Relaxed structures: ZnS

Hydrostatic pressure was applied to ZnS. The atoms and the lattice relaxed at each pressure.

ZnS (P63mc), relaxed in optPBE-vdW (VASP):
{"group": "P6_3mc", "cell": {"a": 3.864, "c": 25.286}, "sites": [["S", "2a", 0, 0, 0.0937], ["S", "2b", "1/3", "2/3", 0.2186], ["S", "2b", "1/3", "2/3", 0.4688], ["S", "2b", "1/3", "2/3", 0.8439], ["Zn", "2a", 0, 0, 0.0001], ["Zn", "2b", "1/3", "2/3", 0.1249], ["Zn", "2b", "1/3", "2/3", 0.3752], ["Zn", "2b", "1/3", "2/3", 0.75]]}

ZnS (P63mc), relaxed in r2SCAN+D4 (our DFT code):
{"group": "P6_3mc", "cell": {"a": 3.795, "c": 24.821}, "sites": [["S", "2a", 0, 0, 0.0937], ["S", "2b", "1/3", "2/3", 0.2186], ["S", "2b", "1/3", "2/3", 0.4688], ["S", "2b", "1/3", "2/3", 0.8439], ["Zn", "2a", 0, 0, 0], ["Zn", "2b", "1/3", "2/3", 0.1249], ["Zn", "2b", "1/3", "2/3", 0.3752], ["Zn", "2b", "1/3", "2/3", 0.75]]}

ZnS (P63mc), at 3 GPa, relaxed in r2SCAN (our DFT code):
{"group": "P6_3mc", "cell": {"a": 3.764, "c": 24.627}, "sites": [["S", "2a", 0, 0, 0.0937], ["S", "2b", "1/3", "2/3", 0.2186], ["S", "2b", "1/3", "2/3", 0.4688], ["S", "2b", "1/3", "2/3", 0.8439], ["Zn", "2a", 0, 0, 0.0001], ["Zn", "2b", "1/3", "2/3", 0.125], ["Zn", "2b", "1/3", "2/3", 0.3752], ["Zn", "2b", "1/3", "2/3", 0.7501]]}

ZnS (P63mc), at 3 GPa, relaxed in PBEsol (our DFT code):
{"group": "P6_3mc", "cell": {"a": 3.742, "c": 24.479}, "sites": [["S", "2a", 0, 0, 0.0937], ["S", "2b", "1/3", "2/3", 0.2186], ["S", "2b", "1/3", "2/3", 0.4688], ["S", "2b", "1/3", "2/3", 0.8439], ["Zn", "2a", 0, 0, 0.0001], ["Zn", "2b", "1/3", "2/3", 0.125], ["Zn", "2b", "1/3", "2/3", 0.3752], ["Zn", "2b", "1/3", "2/3", 0.75]]}

ZnS (P63mc), at 3 GPa, relaxed in optPBE-vdW (VASP):
{"group": "P6_3mc", "cell": {"a": 3.812, "c": 24.952}, "sites": [["S", "2a", 0, 0, 0.0937], ["S", "2b", "1/3", "2/3", 0.2185], ["S", "2b", "1/3", "2/3", 0.4688], ["S", "2b", "1/3", "2/3", 0.8438], ["Zn", "2a", 0, 0, 0.0001], ["Zn", "2b", "1/3", "2/3", 0.1249], ["Zn", "2b", "1/3", "2/3", 0.3752], ["Zn", "2b", "1/3", "2/3", 0.7501]]}

ZnS (P63mc), at 3 GPa, relaxed in r2SCAN+D4 (our DFT code):
{"group": "P6_3mc", "cell": {"a": 3.751, "c": 24.543}, "sites": [["S", "2a", 0, 0, 0.0937], ["S", "2b", "1/3", "2/3", 0.2186], ["S", "2b", "1/3", "2/3", 0.4688], ["S", "2b", "1/3", "2/3", 0.8439], ["Zn", "2a", 0, 0, 0.0001], ["Zn", "2b", "1/3", "2/3", 0.125], ["Zn", "2b", "1/3", "2/3", 0.3752], ["Zn", "2b", "1/3", "2/3", 0.7501]]}

ZnS (P63mc), at 3 GPa, relaxed in LDA (SIESTA):
{"group": "P6_3mc", "cell": {"a": 3.705, "c": 24.239}, "sites": [["S", "2a", 0, 0, 0.0937], ["S", "2b", "1/3", "2/3", 0.2186], ["S", "2b", "1/3", "2/3", 0.4688], ["S", "2b", "1/3", "2/3", 0.8438], ["Zn", "2a", 0, 0, 0], ["Zn", "2b", "1/3", "2/3", 0.125], ["Zn", "2b", "1/3", "2/3", 0.3753], ["Zn", "2b", "1/3", "2/3", 0.75]]}

ZnS (P63mc), at 6 GPa, relaxed in r2SCAN (our DFT code):
{"group": "P6_3mc", "cell": {"a": 3.726, "c": 24.381}, "sites": [["S", "2a", 0, 0, 0.0937], ["S", "2b", "1/3", "2/3", 0.2186], ["S", "2b", "1/3", "2/3", 0.4688], ["S", "2b", "1/3", "2/3", 0.8438], ["Zn", "2a", 0, 0, 0.0001], ["Zn", "2b", "1/3", "2/3", 0.125], ["Zn", "2b", "1/3", "2/3", 0.3752], ["Zn", "2b", "1/3", "2/3", 0.7501]]}

ZnS (P63mc), at 6 GPa, relaxed in optPBE-vdW (VASP):
{"group": "P6_3mc", "cell": {"a": 3.768, "c": 24.667}, "sites": [["S", "2a", 0, 0, 0.0937], ["S", "2b", "1/3", "2/3", 0.2185], ["S", "2b", "1/3", "2/3", 0.4688], ["S", "2b", "1/3", "2/3", 0.8438], ["Zn", "2a", 0, 0, 0.0001], ["Zn", "2b", "1/3", "2/3", 0.1249], ["Zn", "2b", "1/3", "2/3", 0.3753], ["Zn", "2b", "1/3", "2/3", 0.7501]]}

ZnS (P63mc), at 6 GPa, relaxed in r2SCAN+D4 (our DFT code):
{"group": "P6_3mc", "cell": {"a": 3.713, "c": 24.304}, "sites": [["S", "2a", 0, 0, 0.0937], ["S", "2b", "1/3", "2/3", 0.2186], ["S", "2b", "1/3", "2/3", 0.4688], ["S", "2b", "1/3", "2/3", 0.8438], ["Zn", "2a", 0, 0, 0.0001], ["Zn", "2b", "1/3", "2/3", 0.125], ["Zn", "2b", "1/3", "2/3", 0.3752], ["Zn", "2b", "1/3", "2/3", 0.7501]]}

ZnS (P63mc), at 6 GPa, relaxed in LDA (SIESTA):
{"group": "P6_3mc", "cell": {"a": 3.672, "c": 24.032}, "sites": [["S", "2a", 0, 0, 0.0937], ["S", "2b", "1/3", "2/3", 0.2186], ["S", "2b", "1/3", "2/3", 0.4688], ["S", "2b", "1/3", "2/3", 0.8438], ["Zn", "2a", 0, 0, 0], ["Zn", "2b", "1/3", "2/3", 0.125], ["Zn", "2b", "1/3", "2/3", 0.3753], ["Zn", "2b", "1/3", "2/3", 0.75]]}

ZnS (P63mc), at 12 GPa, relaxed in r2SCAN (our DFT code):
{"group": "P6_3mc", "cell": {"a": 3.661, "c": 23.975}, "sites": [["S", "2a", 0, 0, 0.0937], ["S", "2b", "1/3", "2/3", 0.2185], ["S", "2b", "1/3", "2/3", 0.4688], ["S", "2b", "1/3", "2/3", 0.8438], ["Zn", "2a", 0, 0, 0.0001], ["Zn", "2b", "1/3", "2/3", 0.125], ["Zn", "2b", "1/3", "2/3", 0.3753], ["Zn", "2b", "1/3", "2/3", 0.7501]]}

ZnS (P63mc), at 12 GPa, relaxed in optPBE-vdW (VASP):
{"group": "P6_3mc", "cell": {"a": 3.696, "c": 24.219}, "sites": [["S", "2a", 0, 0, 0.0936], ["S", "2b", "1/3", "2/3", 0.2185], ["S", "2b", "1/3", "2/3", 0.4688], ["S", "2b", "1/3", "2/3", 0.8438], ["Zn", "2a", 0, 0, 0.0001], ["Zn", "2b", "1/3", "2/3", 0.125], ["Zn", "2b", "1/3", "2/3", 0.3753], ["Zn", "2b", "1/3", "2/3", 0.7501]]}

ZnS (P63mc), at 12 GPa, relaxed in r2SCAN+D4 (our DFT code):
{"group": "P6_3mc", "cell": {"a": 3.65, "c": 23.907}, "sites": [["S", "2a", 0, 0, 0.0937], ["S", "2b", "1/3", "2/3", 0.2185], ["S", "2b", "1/3", "2/3", 0.4688], ["S", "2b", "1/3", "2/3", 0.8438], ["Zn", "2a", 0, 0, 0.0001], ["Zn", "2b", "1/3", "2/3", 0.125], ["Zn", "2b", "1/3", "2/3", 0.3753], ["Zn", "2b", "1/3", "2/3", 0.7501]]}

ZnS (P63mc), at 12 GPa, relaxed in LDA (SIESTA):
{"group": "P6_3mc", "cell": {"a": 3.615, "c": 23.687}, "sites": [["S", "2a", 0, 0, 0.0936], ["S", "2b", "1/3", "2/3", 0.2185], ["S", "2b", "1/3", "2/3", 0.4688], ["S", "2b", "1/3", "2/3", 0.8438], ["Zn", "2a", 0, 0, 0.0001], ["Zn", "2b", "1/3", "2/3", 0.125], ["Zn", "2b", "1/3", "2/3", 0.3753], ["Zn", "2b", "1/3", "2/3", 0.7501]]}
